Nb2GaAl3 (R-3m)

Nb2GaAl3 was derived from Hf2GaAl3 (R-3m) by replacing Hf by Nb.

The geometry is from r2SCAN (our DFT code, 500 eV cutoff) under symmetry constraints. Values from the hybrid HSE06 (our DFT code), PBEsol (our DFT code) and the machine-learned potential PET-MAD-S 1.6 follow a separate relaxation.

Computing times, on virtual CPUs of a shared Intel Xeon server
Method | k-points | One run
r2SCAN (our DFT code) | 9×9×9 | 2.2 min on 1 CPU
r2SCAN (GPAW) | 9×9×9 | not given
PBEsol (our DFT code) | 9×9×9 | 1.7 min on 1 CPU
TM (VASP) | 9×9×9 | not given
r2SCAN+SOC (our DFT code) | 9×9×9 | 2.9 min on 1 CPU
HISS (our DFT code) | 9×9×9 | 64 s on 6 CPUs
HSE06 (our DFT code) | 9×9×9 | 72 s on 6 CPUs
PET-MAD-S 1.6 | n/a | under 1 s on 1 CPU
PBEsol+DMFT (w2dynamics) | 10×10×10 | not given
One run is the wall time to compute the 6-atom cell from scratch, at fixed geometry with those k-points, plus any analysis of its bands, orbitals and charges, which differs between methods. DMFT's k-points and times are for primitive cells, which can have fewer atoms, and one run covers its bands and all the iterations of its loop.

HSE06 tends to make a metal's bands too wide and its moments too large, so a GGA is often nearer to measurement. The density of states is a broadened average over interpolated bands, and can be 20% or more from the value at the Fermi level itself.

Property | Method and value
Formation energy (eV/atom) | r2SCAN gives −0.331, HSE06 gives −0.318, PBEsol gives −0.270, PET-MAD-S 1.6 gives −0.329
Volume per atom (Å³) | r2SCAN gives 15.59, HSE06 gives 15.53, PBEsol gives 15.42, PET-MAD-S 1.6 gives 15.49
Bulk modulus (GPa) | PBEsol gives 149, PET-MAD-S 1.6 gives 143
Density of states at E_F (states/eV per atom) | r2SCAN gives 0.56, HSE06 gives 0.48, PBEsol gives 0.58
Shear modulus (GPa) | PBEsol gives 91, PET-MAD-S 1.6 gives 93
Debye temperature from elasticity (K) | PBEsol gives 516, PET-MAD-S 1.6 gives 520

It has no band gap in r2SCAN, and the states at the Fermi level are mainly Nb d. It has none in HISS or HSE06 either. Dynamical mean-field theory (PBEsol+DMFT in w2dynamics; U = 3 eV and J = 0.48 eV on Nb d) describes the paramagnet at 600 K. Such results depend on U and J. The paramagnet is a Fermi liquid. It has a mass enhancement of 1.1 and no large unscreened d moment.

At 0 K, r2SCAN finds no imaginary vibration at the zone centre.

data_Nb2GaAl3
_symmetry_space_group_name_H-M 'R-3m'
_symmetry_Int_Tables_number 166
_cell_length_a 5.128
_cell_length_b 5.128
_cell_length_c 12.325
_cell_angle_alpha 90
_cell_angle_beta 90
_cell_angle_gamma 120
loop_
_atom_site_label
_atom_site_fract_x
_atom_site_fract_y
_atom_site_fract_z
Al1 0 0.5 0.5
Ga1 0 0 0
Nb1 0 0 0.3767